Relaxed structures from a DFT study of Ge on Y's site in Y3Al5O12 (Ia-3d)

They can include metastable forms and reference structures, such as a clean host or a free molecule. Learned potentials proposed many of the starting structures, and made any amorphous part.

A periodic cell (Al20GeO48Y11, charge +1), relaxed in r2SCAN:
80
Lattice="6.0052 6.0052 -6.0052 6.0052 6.0052 6.0052 6.0052 -6.0052 -6.0052" pbc="T T T"
O 11.996 0.594 -10.088
Al 10.638 0.012 -9.042
Al 9.034 2.983 -9.021
O 13.21 2.335 -8.536
O 9.457 1.191 -8.443
Al 11.959 3.032 -7.467
O 8.44 3.326 -7.256
O 7.777 -0.377 -6.628
O 6.59 -4.193 -6.389
O 11.386 1.798 -6.352
O 12.609 4.231 -6.358
Al 9.035 4.487 -6.057
Al 9.001 -1.509 -6.02
Al 12.008 0.027 -5.973
Y 8.99 1.495 -6.008
Y 15.036 4.53 -5.987
Al 6.088 5.979 -6.019
O 6.574 1.767 -5.694
O 7.827 5.629 -5.618
O 10.243 -0.383 -5.457
O 13.791 6.378 -5.394
O 8.395 -2.639 -4.784
O 14.414 2.665 -4.79
O 9.597 3.383 -4.799
Y 6.031 -2.976 -4.529
Al 5.978 2.965 -4.533
Y 11.991 3.036 -4.488
O 6.371 -0.607 -4.238
O 12.393 0.616 -4.229
O 11.554 5.415 -4.206
O 8.672 1.178 -3.641
O 15.469 4.817 -3.605
O 9.096 7.164 -3.502
O 4.758 2.369 -3.394
O 7.185 3.407 -3.391
O 13.24 8.399 -3.394
Al 9.011 -2.957 -2.992
Y 4.5 0.009 -3.007
Al 7.502 0.01 -3.025
Y 10.508 0.009 -3.007
Al 3.016 3.016 -3.009
Al 8.924 3 -3.046
Al 10.382 5.985 -3.007
Y 13.51 6.012 -3.009
O 4.817 -2.39 -2.659
O 10.75 2.485 -2.641
O 13.233 3.629 -2.641
Ge 7.51 6.405 -2.614
O 8.626 -1.214 -2.402
O 2.618 1.221 -2.396
O 9.016 4.945 -2.423
O 5.918 5.523 -1.857
O 6.389 0.619 -1.798
O 11.56 6.585 -1.826
Y 6.044 2.977 -1.547
Al 11.998 3.024 -1.516
Y 12.027 9.019 -1.521
O 8.426 2.632 -1.208
O 3.634 3.394 -1.235
O 9.631 8.674 -1.222
O 7.807 6.494 -0.682
O 4.252 -0.381 -0.649
O 10.27 0.376 -0.528
O 11.36 4.234 -0.397
Al 5.992 0.007 -0.003
Y 2.966 1.464 -0.043
Al 9.02 1.5 0.007
Y 8.981 4.494 0.014
Al 11.983 6.008 -0.034
Al 9.059 7.563 0.017
O 5.373 1.78 0.376
O 6.619 4.241 0.351
O 11.421 10.228 0.366
O 10.195 6.365 0.6
O 9.656 2.621 1.216
Al 6.013 3 1.477
O 8.641 4.784 2.381
O 4.771 3.562 2.604
Al 7.512 5.998 3
O 6.339 5.382 4.165

A periodic cell (Al20GeO48Y11, charge -1), relaxed in r2SCAN:
80
Lattice="6.0052 6.0052 -6.0052 6.0052 6.0052 6.0052 6.0052 -6.0052 -6.0052" pbc="T T T"
O 11.593 0.645 -10.266
Al 10.545 -0.001 -9.012
O 13.236 2.495 -8.633
O 9.387 1.211 -8.414
Al 12.009 3.017 -7.503
O 8.407 3.356 -7.23
O 7.799 -0.371 -6.618
O 6.614 -4.213 -6.391
O 11.403 1.792 -6.381
O 12.614 4.223 -6.361
Al 9.016 -1.506 -6.016
Y 9.015 1.498 -6.01
Al 9.012 4.496 -6.022
Y 15.02 4.507 -6.007
Al 6.013 6.005 -5.999
O 6.609 1.781 -5.655
O 7.787 5.627 -5.499
O 10.224 -0.372 -5.399
O 13.805 6.374 -5.397
O 8.404 -2.623 -4.797
O 14.412 2.647 -4.788
O 9.619 3.373 -4.798
Y 6.016 -3.034 -4.493
Al 6.005 2.988 -4.514
Y 12.006 3.002 -4.505
O 6.381 -0.593 -4.221
O 12.368 0.614 -4.212
O 11.637 5.409 -4.217
O 8.654 1.205 -3.619
O 15.392 4.792 -3.602
O 9.416 7.252 -3.642
O 4.782 2.396 -3.381
O 7.23 3.513 -3.382
O 13.222 8.396 -3.374
Y 4.507 -0.001 -3.004
Al 7.516 -0.001 -3.006
Y 10.51 -0.002 -3.006
Al 3.004 3.003 -3.001
Al 9.001 3.006 -3.004
Ge 7.524 6 -2.996
Al 10.481 6.006 -3.006
Y 13.517 6.005 -3.005
Al 9.001 9.002 -3.007
O 4.781 -2.397 -2.631
O 10.797 2.397 -2.634
O 13.222 3.613 -2.638
O 8.654 -1.205 -2.392
O 2.63 1.214 -2.414
O 9.413 4.76 -2.369
O 6.382 0.592 -1.791
O 5.592 5.36 -1.753
O 11.636 6.599 -1.792
Y 6.016 3.028 -1.516
Al 12.007 3.011 -1.502
Y 12.006 9.006 -1.507
O 8.405 2.622 -1.213
O 3.595 3.355 -1.218
O 9.62 8.636 -1.212
O 4.228 -0.375 -0.609
O 10.225 0.371 -0.614
O 7.787 6.381 -0.521
O 11.418 4.215 -0.357
Al 6.007 0.005 -0.001
Y 2.992 1.488 0.022
Al 9.016 1.502 0.004
Y 8.998 4.514 -0.026
Al 6.012 6.004 -0.012
Al 12.011 5.998 -0.004
Al 9.012 7.512 0.009
O 5.415 1.787 0.352
O 6.615 4.212 0.38
O 11.402 10.217 0.369
O 10.232 6.378 0.604
O 9.599 2.648 1.211
Al 6.002 2.993 1.497
O 8.635 4.79 2.406
O 4.792 3.608 2.629
Al 9.01 2.999 2.995
Al 7.5 6.005 2.999
O 6.362 5.389 4.204

A periodic cell (Al20GeO48Y11, atomic moments summing to 0.9 μB), relaxed in r2SCAN:
80
Lattice="6.0052 6.0052 -6.0052 6.0052 6.0052 6.0052 6.0052 -6.0052 -6.0052" pbc="T T T"
O 11.708 0.666 -10.226
Al 9.013 -2.989 -9.006
Al 10.571 0.023 -9.043
O 13.22 2.353 -8.571
O 9.405 1.212 -8.426
Al 11.974 3.027 -7.481
O 8.426 3.351 -7.238
O 7.786 -0.371 -6.612
O 6.608 -4.194 -6.4
O 11.39 1.803 -6.359
O 12.614 4.23 -6.369
Al 9 -1.506 -6.009
Al 11.99 0.018 -5.988
Y 8.987 1.502 -6.003
Al 9.014 4.504 -6.029
Y 15.027 4.525 -5.992
Al 6.045 6.004 -5.996
O 6.587 1.784 -5.671
O 7.799 5.644 -5.567
O 10.228 -0.375 -5.425
O 13.799 6.378 -5.39
O 8.396 -2.637 -4.778
O 14.41 2.655 -4.792
O 9.614 3.383 -4.8
Y 6.01 -3.01 -4.529
Al 5.999 2.994 -4.517
Y 11.998 3.031 -4.495
O 6.369 -0.592 -4.225
O 12.392 0.613 -4.234
O 11.605 5.419 -4.215
O 8.668 1.193 -3.629
O 15.418 4.808 -3.604
O 9.266 7.207 -3.528
O 4.767 2.393 -3.389
O 7.214 3.454 -3.378
O 13.232 8.414 -3.389
Al 3.013 -3.004 -3.013
Al 9.029 -2.971 -3
Y 4.5 0.015 -3.003
Al 7.507 0.014 -3.016
Y 10.51 0.018 -2.999
Al 8.969 3.027 -3.018
Al 10.448 5.984 -2.994
Y 13.511 6.02 -3.001
O 4.808 -2.392 -2.652
Ge 7.511 6.364 -2.659
O 10.785 2.427 -2.643
O 13.225 3.633 -2.644
O 8.627 -1.218 -2.405
O 2.624 1.225 -2.402
O 9.309 4.802 -2.351
O 6.383 0.614 -1.793
O 5.746 5.493 -1.814
O 11.614 6.602 -1.804
Y 6.037 3.012 -1.543
Al 12.005 3.022 -1.514
Y 12.03 9.025 -1.513
O 8.406 2.623 -1.205
O 3.615 3.386 -1.221
O 9.628 8.669 -1.215
O 7.798 6.459 -0.666
O 4.241 -0.375 -0.625
O 10.234 0.373 -0.59
O 11.397 4.225 -0.372
Al 6 0.016 -0.001
Y 2.971 1.472 -0.009
Al 9.014 1.502 0.005
Y 9.003 4.499 -0.022
Al 12 6.009 -0.016
Al 9.045 7.548 0.011
O 5.392 1.795 0.367
O 6.619 4.244 0.352
O 11.405 10.228 0.368
O 10.206 6.372 0.597
O 9.62 2.646 1.207
Al 6.013 3.012 1.481
O 8.643 4.796 2.395
O 4.786 3.596 2.613
Al 7.507 6.006 3.002
O 6.346 5.392 4.181

A periodic cell (Al20GeO48Y11, atomic moments summing to 0.9 μB), relaxed in r2SCAN:
80
Lattice="6.0052 6.0052 -6.0052 6.0052 6.0052 6.0052 6.0052 -6.0052 -6.0052" pbc="T T T"
O 11.756 0.598 -10.189
Al 10.567 -0.002 -9.015
Al 9.02 2.995 -9.013
Al 14.991 3.002 -8.996
O 13.227 2.443 -8.619
O 9.409 1.2 -8.417
Al 12.003 3.011 -7.497
O 8.418 3.352 -7.233
O 7.79 -0.371 -6.617
O 6.608 -4.215 -6.385
O 11.401 1.791 -6.372
O 12.607 4.224 -6.361
Al 9.011 -1.504 -6.014
Y 9.007 1.497 -6.012
Al 9.016 4.493 -6.019
Y 15.02 4.505 -6.003
Al 6.038 5.988 -6.004
Al 12.002 6.006 -6.003
O 6.599 1.779 -5.653
O 7.797 5.62 -5.475
O 10.239 -0.372 -5.432
O 13.797 6.372 -5.399
O 8.406 -2.63 -4.794
O 14.418 2.645 -4.789
O 9.618 3.367 -4.798
Y 6.028 -3.009 -4.5
Al 6.002 2.997 -4.516
Y 12.009 3.008 -4.502
O 6.378 -0.604 -4.221
O 12.376 0.611 -4.217
O 11.611 5.408 -4.208
O 8.651 1.206 -3.619
O 15.414 4.8 -3.604
O 9.268 7.186 -3.592
O 4.789 2.39 -3.38
O 7.219 3.56 -3.387
O 13.23 8.397 -3.377
Y 4.501 0 -3.005
Al 7.512 0.001 -3.007
Y 10.511 0 -3.006
Al 3.013 3.005 -3.004
Al 8.981 3.007 -3.021
Al 10.455 6.003 -3.004
Y 13.512 6.003 -3.004
Ge 7.514 6.033 -2.935
O 4.792 -2.395 -2.635
O 10.781 2.428 -2.636
O 13.229 3.612 -2.637
O 8.651 -1.205 -2.394
O 2.629 1.214 -2.402
O 9.268 4.825 -2.401
O 6.382 0.604 -1.791
O 5.744 5.412 -1.82
O 11.612 6.601 -1.803
Y 6.024 2.999 -1.519
Al 12.008 3.009 -1.504
Y 12.012 9.004 -1.506
O 8.408 2.626 -1.214
O 3.619 3.376 -1.223
O 9.621 8.645 -1.215
O 4.226 -0.377 -0.617
O 10.242 0.368 -0.576
O 7.793 6.395 -0.592
O 11.395 4.221 -0.378
Y 2.98 1.481 0
Al 9.014 1.498 0.003
Y 8.995 4.511 0
Al 6.027 6.019 -0.004
Al 12 6.002 -0.008
Al 9.016 7.518 -0.001
O 5.391 1.782 0.372
O 6.613 4.216 0.369
O 11.402 10.218 0.361
O 10.22 6.376 0.605
O 9.625 2.625 1.217
Al 6.005 2.997 1.496
O 8.635 4.787 2.393
O 4.777 3.577 2.627
Al 7.505 6.003 2.999
O 6.36 5.39 4.198

A periodic cell (Al20GeO48Y11, charge -1), relaxed in r2SCAN:
80
Lattice="6.0052 6.0052 -6.0052 6.0052 6.0052 6.0052 6.0052 -6.0052 -6.0052" pbc="T T T"
O 11.624 0.579 -10.24
Al 10.528 -0.023 -8.992
O 13.225 2.505 -8.64
O 9.375 1.198 -8.413
Al 12.005 2.998 -7.503
O 8.397 3.345 -7.224
O 7.793 -0.383 -6.619
O 6.605 -4.244 -6.376
O 11.394 1.778 -6.378
O 12.603 4.205 -6.354
Al 9.007 -1.516 -6.011
Y 9.008 1.481 -6.012
Al 9.007 4.477 -6.014
Y 15.004 4.49 -6.008
Al 11.999 5.992 -6.002
O 6.604 1.763 -5.648
O 10.211 -0.382 -5.387
O 7.77 5.593 -5.437
O 13.794 6.357 -5.397
O 8.399 -2.638 -4.798
O 14.41 2.637 -4.781
O 9.617 3.349 -4.801
Y 6.013 -3.042 -4.486
Al 5.991 2.966 -4.511
Y 12 2.983 -4.495
O 6.377 -0.612 -4.213
O 12.349 0.598 -4.199
O 11.631 5.392 -4.215
O 9.414 7.233 -3.659
O 8.641 1.197 -3.608
O 15.376 4.777 -3.597
O 4.78 2.379 -3.369
O 7.224 3.529 -3.396
O 13.213 8.377 -3.372
Ge 7.479 5.88 -3.17
Y 4.491 -0.02 -3.006
Al 7.508 -0.018 -2.996
Y 10.503 -0.019 -3.005
Al 2.997 2.987 -2.996
Al 9.007 2.985 -2.999
Al 10.467 5.987 -3.003
Y 13.499 5.987 -3.005
Al 8.989 8.973 -3.002
Al 15.005 8.991 -3.011
O 4.771 -2.412 -2.627
O 10.796 2.359 -2.627
O 13.214 3.59 -2.628
O 8.655 -1.215 -2.384
O 2.621 1.196 -2.404
O 9.431 4.72 -2.374
O 6.365 0.571 -1.789
O 11.627 6.584 -1.79
O 5.57 5.333 -1.743
Y 6.01 3.025 -1.509
Al 11.999 2.984 -1.493
Y 11.998 8.977 -1.507
O 8.388 2.603 -1.216
O 3.584 3.336 -1.209
O 9.61 8.617 -1.207
O 4.21 -0.388 -0.603
O 10.216 0.352 -0.597
O 7.779 6.359 -0.459
O 11.42 4.196 -0.351
Y 2.994 1.473 0.032
Al 9.002 1.488 0.006
Y 8.987 4.513 -0.045
Al 6.013 5.988 -0.012
Al 12.005 5.98 0
Al 9.002 7.492 0.018
Al 11.998 11.987 -0.012
O 5.407 1.774 0.346
O 6.602 4.191 0.386
O 11.393 10.192 0.366
O 10.235 6.365 0.612
O 9.599 2.627 1.212
Al 5.991 2.974 1.5
O 8.626 4.772 2.406
O 4.785 3.589 2.637
Al 7.494 5.988 2.998
O 6.36 5.372 4.21

A periodic cell (Al40GeO96Y23, charge +1), relaxed in r2SCAN:
160
Lattice="0 0 -12.0104 0 12.0104 0 12.0104 0 0" pbc="T T T"
Al 9.01 1.491 -11.983
Al 3.003 4.481 -11.993
Y 9.007 4.5 -12.005
Al 6.003 5.997 -12.008
Y 9.025 10.506 -12.008
Al 5.991 12.002 -12.005
O 0.594 7.765 -11.68
O 5.366 1.765 -11.602
O 6.613 4.201 -11.627
O 11.417 10.215 -11.646
O 1.821 11.617 -11.603
O 7.778 0.36 -11.383
O 4.224 5.612 -11.396
O 10.218 6.368 -11.412
O 9.65 2.609 -10.772
O 2.388 3.349 -10.759
O 8.409 8.651 -10.797
O 3.598 9.373 -10.803
Y 0.025 3.024 -10.516
Al 6.018 2.979 -10.499
Y 5.99 9.011 -10.514
Al 11.986 8.962 -10.538
O 0.37 5.391 -10.226
O 6.364 6.617 -10.209
O 5.55 11.41 -10.195
O 11.992 0.596 -10.073
O 8.643 4.784 -9.607
O 2.669 7.182 -9.623
O 9.465 10.823 -9.608
O 3.098 1.156 -9.484
O 7.239 2.381 -9.361
O 4.777 3.546 -9.375
O 10.767 8.375 -9.392
O 1.184 9.416 -9.402
Al 10.629 0.017 -9.034
Al 3.007 3.046 -8.979
Al 9.031 2.995 -9.002
Al 1.501 6.01 -9.019
Y 4.506 6.009 -9.009
Al 7.51 6.005 -9.004
Y 10.506 6.022 -9.016
Al 2.921 9.004 -9.05
Al 9.024 9.014 -9.017
Al 4.386 11.986 -8.991
Y 7.508 12.008 -9.011
Ge 1.506 0.401 -8.605
O 10.817 3.622 -8.644
O 4.749 8.51 -8.64
O 7.237 9.636 -8.649
O 1.195 2.326 -8.513
O 9.456 1.199 -8.414
O 2.612 4.777 -8.4
O 8.63 7.227 -8.392
O 3.019 10.95 -8.413
O 11.919 11.537 -7.853
O 5.559 0.595 -7.809
O 6.373 5.386 -7.796
O 0.378 6.614 -7.799
Y 0.046 8.989 -7.552
Y 6.014 3.018 -7.497
Al 11.955 3.036 -7.452
Al 6.005 9.036 -7.518
O 3.624 2.666 -7.21
O 8.425 3.363 -7.218
O 2.412 8.65 -7.218
O 9.649 9.417 -7.243
O 1.81 0.496 -6.68
O 10.229 5.641 -6.615
O 4.224 6.378 -6.627
O 7.776 11.658 -6.627
O 0.606 4.234 -6.36
O 6.599 7.81 -6.392
O 5.364 10.246 -6.399
O 11.391 1.798 -6.342
Al 5.984 0.006 -6.013
Al 12.008 0.03 -5.962
Y 9.001 1.511 -5.99
Al 3.061 1.557 -5.971
Y 3.009 4.527 -5.979
Al 9.012 4.514 -6.003
Al 0.004 6.022 -6.005
Al 6.01 6.013 -6.006
Al 3.015 7.514 -6.014
Y 9.018 7.519 -6.016
Y 2.978 10.503 -5.983
Al 8.997 10.519 -6.03
O 11.414 7.807 -5.655
O 0.616 10.26 -5.659
O 6.59 1.79 -5.645
O 5.404 4.225 -5.625
O 10.238 11.643 -5.462
O 4.198 0.364 -5.386
O 7.795 5.648 -5.41
O 1.798 6.385 -5.405
O 2.398 2.649 -4.774
O 9.611 3.383 -4.783
O 3.617 8.648 -4.8
O 8.402 9.392 -4.808
Al 6.003 3.006 -4.494
Y 12.006 3.03 -4.481
Al 0.002 9.025 -4.527
Y 6.008 9.013 -4.508
O 0.392 0.608 -4.231
O 11.644 5.406 -4.224
O 5.638 6.613 -4.22
O 6.372 11.411 -4.224
O 8.642 1.212 -3.622
O 3.371 4.785 -3.602
O 9.377 7.223 -3.62
O 2.634 10.792 -3.617
O 4.786 2.394 -3.368
O 7.22 3.598 -3.36
O 1.214 8.409 -3.399
O 10.791 9.623 -3.397
Al 7.506 0.005 -3.004
Y 10.509 -0.001 -2.998
Al 3.001 3.004 -2.986
Al 9.005 3.002 -2.996
Y 1.502 6.01 -2.999
Al 4.509 5.997 -3.002
Y 7.508 6.007 -3.002
Al 10.506 6.006 -3.011
Al 3.008 8.994 -3.011
Al 9.012 9.011 -3.011
Al 1.503 12 -2.998
Y 4.509 12.003 -2.986
O 10.791 2.382 -2.63
O 1.207 3.604 -2.624
O 7.226 8.412 -2.64
O 4.797 9.607 -2.641
O 2.627 1.21 -2.395
O 9.377 4.789 -2.396
O 3.373 7.209 -2.412
O 8.65 10.811 -2.391
O 6.385 0.616 -1.782
O 5.638 5.389 -1.785
O 11.643 6.596 -1.799
O 0.335 11.396 -1.825
Y 5.997 2.992 -1.49
Al 12 2.995 -1.495
Y 0.008 9.001 -1.521
Al 6.009 9.005 -1.501
O 8.415 2.617 -1.199
O 3.601 3.353 -1.201
O 9.617 8.638 -1.223
O 2.411 9.339 -1.243
O 1.791 5.609 -0.6
O 7.789 6.369 -0.597
O 4.247 11.627 -0.633
O 10.265 0.369 -0.499
O 0.594 1.791 -0.359
O 11.397 4.208 -0.36
O 5.398 7.786 -0.371
O 6.606 10.222 -0.358
Y 2.958 1.457 -0.02
Al 12.007 5.997 -0.014
Y 2.996 7.487 -0.008
Al 9.007 7.508 -0.004
Al 3.029 10.48 -0.046
Al 0.083 11.97 -0.002

A periodic cell (Al40GeO96Y23, charge -1), relaxed in r2SCAN:
160
Lattice="0 0 -12.0104 0 12.0104 0 12.0104 0 0" pbc="T T T"
Al 6.005 0 -12.008
Y 2.985 1.486 -11.977
Y 9.011 4.503 -12.005
Al 0 5.999 -12.008
Y 2.999 7.504 -12.006
Al 9.003 7.507 -12.009
Y 9.016 10.51 -12.004
Al 0.005 12.009 -12.002
O 0.598 7.786 -11.657
O 5.412 1.789 -11.647
O 6.61 4.217 -11.642
O 11.395 10.213 -11.642
O 1.779 11.632 -11.503
O 7.795 0.367 -11.407
O 4.221 5.634 -11.417
O 10.219 6.376 -11.406
O 9.597 2.641 -10.798
O 2.398 3.383 -10.799
O 8.397 8.638 -10.796
O 3.617 9.376 -10.805
Y 0.014 2.964 -10.494
Al 6.001 3.002 -10.508
Y 5.997 9.014 -10.508
Al 12.005 8.995 -10.514
O 11.595 0.639 -10.262
O 0.37 5.41 -10.222
O 6.377 6.608 -10.226
O 5.633 11.408 -10.221
O 3.407 1.246 -9.639
O 8.634 4.792 -9.613
O 2.652 7.206 -9.625
O 9.381 10.798 -9.61
O 7.217 2.398 -9.375
O 4.794 3.621 -9.376
O 10.782 8.4 -9.38
O 1.223 9.514 -9.386
Ge 1.519 -0.001 -8.998
Al 4.477 0.001 -9.008
Y 7.509 0 -9.008
Al 10.542 0.001 -9.009
Al 2.995 2.997 -9.006
Al 9.008 2.999 -9.008
Al 1.508 6.005 -9.008
Y 4.506 6.006 -9.007
Al 7.505 6.005 -9.008
Y 10.512 6.005 -9.008
Al 2.995 9.014 -9.011
Al 9.008 9.011 -9.008
O 1.224 2.498 -8.629
O 10.782 3.611 -8.636
O 4.794 8.392 -8.639
O 7.217 9.612 -8.641
O 9.38 1.213 -8.406
O 2.652 4.805 -8.39
O 8.635 7.219 -8.403
O 3.404 10.767 -8.376
O 5.633 0.602 -7.795
O 6.377 5.403 -7.789
O 0.37 6.601 -7.793
O 11.598 11.373 -7.756
Y 5.998 2.996 -7.508
Al 12.005 3.017 -7.502
Y 0.014 9.044 -7.521
Al 6.001 9.009 -7.508
O 3.618 2.634 -7.211
O 8.397 3.372 -7.22
O 2.398 8.628 -7.216
O 9.598 9.37 -7.218
O 10.219 5.635 -6.61
O 4.221 6.377 -6.598
O 7.795 11.643 -6.609
O 1.779 0.378 -6.519
O 11.395 1.797 -6.374
O 0.597 4.225 -6.359
O 6.609 7.794 -6.373
O 5.411 10.222 -6.369
Al 0.004 0.002 -6.014
Al 6.004 0 -6.008
Al 3.007 1.506 -5.993
Y 9.016 1.5 -6.013
Y 2.999 4.506 -6.01
Al 9.003 4.503 -6.007
Al 0 6.011 -6.007
Al 6.006 6.006 -6.004
Al 3.005 7.511 -5.998
Y 9.011 7.508 -6.011
Y 2.986 10.523 -6.036
Al 9.012 10.511 -6.005
O 6.614 1.788 -5.636
O 5.404 4.218 -5.634
O 11.402 7.792 -5.644
O 0.607 10.219 -5.623
O 4.229 0.372 -5.397
O 7.792 5.637 -5.399
O 1.789 6.377 -5.394
O 10.217 11.643 -5.385
O 2.404 2.648 -4.784
O 9.608 3.374 -4.79
O 3.61 8.646 -4.788
O 8.402 9.376 -4.791
Y 0.002 2.998 -4.502
Al 6.008 3.001 -4.505
Y 6.001 9.013 -4.505
Al 12.008 9 -4.508
O 0.352 0.617 -4.205
O 11.637 5.406 -4.217
O 5.638 6.61 -4.215
O 6.377 11.405 -4.217
O 8.635 1.219 -3.606
O 3.374 4.791 -3.603
O 9.373 7.218 -3.608
O 2.632 10.796 -3.598
O 4.793 2.398 -3.373
O 7.22 3.609 -3.372
O 1.212 8.396 -3.374
O 10.791 9.6 -3.374
Al 1.493 0 -3.003
Y 4.501 0 -3.002
Al 7.507 0 -3.004
Y 10.506 0 -3.002
Al 3.002 3.001 -2.998
Al 9.006 3.003 -3.002
Y 1.5 6.005 -3.003
Al 4.505 6.004 -3.002
Y 7.506 6.005 -3.003
Al 10.506 6.005 -3.002
Al 3.002 9.009 -3.007
Al 9.006 9.007 -3.004
O 10.791 2.41 -2.632
O 1.213 3.614 -2.632
O 7.22 8.401 -2.634
O 4.793 9.612 -2.632
O 2.632 1.214 -2.407
O 9.373 4.792 -2.398
O 3.374 7.219 -2.403
O 8.635 10.791 -2.401
O 6.378 0.605 -1.789
O 5.638 5.399 -1.79
O 11.638 6.604 -1.788
O 0.351 11.393 -1.802
Y 6.001 2.997 -1.5
Al 12.008 3.011 -1.497
Y 0.002 9.012 -1.503
Al 6.009 9.009 -1.501
O 8.402 2.635 -1.215
O 3.61 3.364 -1.217
O 9.608 8.636 -1.216
O 2.405 9.361 -1.222
O 10.217 0.368 -0.622
O 1.789 5.633 -0.611
O 7.792 6.374 -0.607
O 4.23 11.638 -0.608
O 0.607 1.792 -0.383
O 11.402 4.218 -0.361
O 5.404 7.792 -0.372
O 6.615 10.223 -0.37
Al 9.012 1.5 0
Al 3.005 4.499 -0.007
Al 6.006 6.004 -0.001
Al 3.007 10.504 -0.013

A periodic cell (Al40GeO96Y23, atomic moments summing to 0.9 μB), relaxed in r2SCAN:
160
Lattice="0 0 -12.0104 0 12.0104 0 12.0104 0 0" pbc="T T T"
Y 2.958 1.457 -12.001
Al 9.005 1.498 -12.005
Al 2.997 4.483 -11.996
Y 9.004 4.505 -12.008
Al 6.001 5.999 -12.008
Y 2.995 7.496 -12.003
Y 9.019 10.511 -12.008
Al 0.032 12 -11.995
Al 5.996 12.004 -12.001
O 0.594 7.779 -11.668
O 5.378 1.775 -11.615
O 6.61 4.208 -11.634
O 11.399 10.217 -11.642
O 1.788 11.632 -11.574
O 7.785 0.367 -11.396
O 4.219 5.616 -11.403
O 10.218 6.374 -11.411
O 9.608 2.634 -10.793
O 2.388 3.352 -10.765
O 8.402 8.645 -10.797
O 3.614 9.376 -10.8
Al 6.01 2.992 -10.503
Y 12.007 2.984 -10.528
Y 5.994 9.01 -10.507
Al 12.005 8.988 -10.524
O 11.693 0.669 -10.229
O 0.368 5.398 -10.226
O 6.371 6.608 -10.218
O 5.601 11.409 -10.206
O 8.642 4.793 -9.606
O 2.665 7.189 -9.621
O 9.412 10.812 -9.609
O 3.262 1.192 -9.507
O 7.225 2.394 -9.367
O 4.79 3.588 -9.372
O 10.776 8.395 -9.388
O 1.214 9.443 -9.386
Al 10.566 0.026 -9.042
Al 3.024 3.027 -8.992
Al 9.012 3.001 -9.008
Al 1.503 6.008 -9.017
Y 4.507 6.014 -9.006
Al 7.508 6.008 -9.003
Y 10.511 6.023 -9.018
Al 2.969 9.022 -9.018
Al 9.017 9.017 -9.013
Al 4.448 11.975 -8.981
Y 7.507 12.009 -9.009
Ge 1.504 0.364 -8.643
O 1.204 2.337 -8.555
O 10.805 3.612 -8.647
O 4.784 8.42 -8.636
O 7.227 9.622 -8.641
O 9.4 1.213 -8.406
O 2.618 4.776 -8.399
O 8.633 7.228 -8.396
O 3.319 10.79 -8.339
O 5.613 0.601 -7.794
O 6.377 5.395 -7.79
O 0.374 6.606 -7.798
O 11.749 11.509 -7.814
Y 0.044 9.017 -7.551
Y 6.014 3.008 -7.499
Al 11.967 3.026 -7.474
Al 6.008 9.013 -7.51
O 3.623 2.655 -7.207
O 8.412 3.372 -7.218
O 2.398 8.619 -7.206
O 9.634 9.403 -7.232
O 1.8 0.452 -6.671
O 10.226 5.639 -6.614
O 4.221 6.369 -6.609
O 7.788 11.651 -6.613
O 11.39 1.801 -6.352
O 0.604 4.227 -6.368
O 6.609 7.795 -6.377
O 5.404 10.225 -6.373
Al 6.001 -0.001 -6.006
Al 11.988 0.015 -5.981
Al 3.047 1.534 -5.981
Y 8.999 1.508 -5.999
Y 3.008 4.514 -5.987
Al 9.009 4.513 -6.004
Al 0.003 6.02 -6.009
Al 6.01 6.007 -6.003
Al 3.01 7.501 -5.997
Y 9.019 7.518 -6.015
Y 3.005 10.489 -6.023
Al 9.002 10.514 -6.015
O 11.416 7.805 -5.655
O 0.615 10.253 -5.655
O 6.601 1.789 -5.635
O 5.406 4.22 -5.627
O 4.208 0.36 -5.396
O 7.796 5.645 -5.402
O 1.793 6.371 -5.394
O 10.223 11.645 -5.418
O 2.398 2.639 -4.781
O 9.607 3.38 -4.788
O 3.618 8.641 -4.792
O 8.402 9.384 -4.799
Al 6.004 3.003 -4.494
Y 12.005 3.02 -4.493
Al 0.005 9.022 -4.524
Y 6.009 9.01 -4.502
O 0.384 0.608 -4.232
O 11.64 5.406 -4.224
O 5.637 6.608 -4.215
O 6.37 11.412 -4.214
O 8.636 1.217 -3.612
O 3.373 4.783 -3.602
O 9.377 7.223 -3.616
O 2.634 10.792 -3.609
O 4.787 2.393 -3.368
O 7.217 3.606 -3.363
O 1.215 8.408 -3.391
O 10.794 9.615 -3.391
Al 7.505 0.004 -2.999
Y 10.506 0.001 -2.994
Al 2.999 2.999 -2.988
Al 9.002 3.004 -3
Y 1.501 6.008 -2.999
Al 4.506 5.998 -2.999
Y 7.506 6.007 -3
Al 10.507 6.008 -3.009
Al 3.005 9.002 -3.005
Al 9.011 9.01 -3.008
Al 1.499 12.001 -3
Y 4.502 12 -2.984
O 10.791 2.398 -2.638
O 1.209 3.614 -2.636
O 7.224 8.405 -2.633
O 4.795 9.607 -2.633
O 2.628 1.209 -2.402
O 9.376 4.793 -2.399
O 3.371 7.212 -2.406
O 8.642 10.8 -2.399
O 6.38 0.611 -1.78
O 5.636 5.391 -1.784
O 11.641 6.601 -1.795
O 0.337 11.397 -1.818
Y 5.994 2.992 -1.49
Al 12.003 3.01 -1.506
Y 0.007 9.014 -1.511
Al 6.008 9.005 -1.497
O 8.404 2.63 -1.212
O 3.596 3.352 -1.202
O 9.614 8.639 -1.222
O 2.408 9.349 -1.229
O 10.229 0.372 -0.588
O 1.787 5.616 -0.6
O 7.788 6.374 -0.602
O 4.236 11.629 -0.612
O 0.604 1.802 -0.389
O 11.394 4.215 -0.366
O 5.399 7.786 -0.369
O 6.61 10.221 -0.362
Al 12.008 6.002 -0.006
Al 9.005 7.51 -0.003
Al 3.007 10.494 -0.019
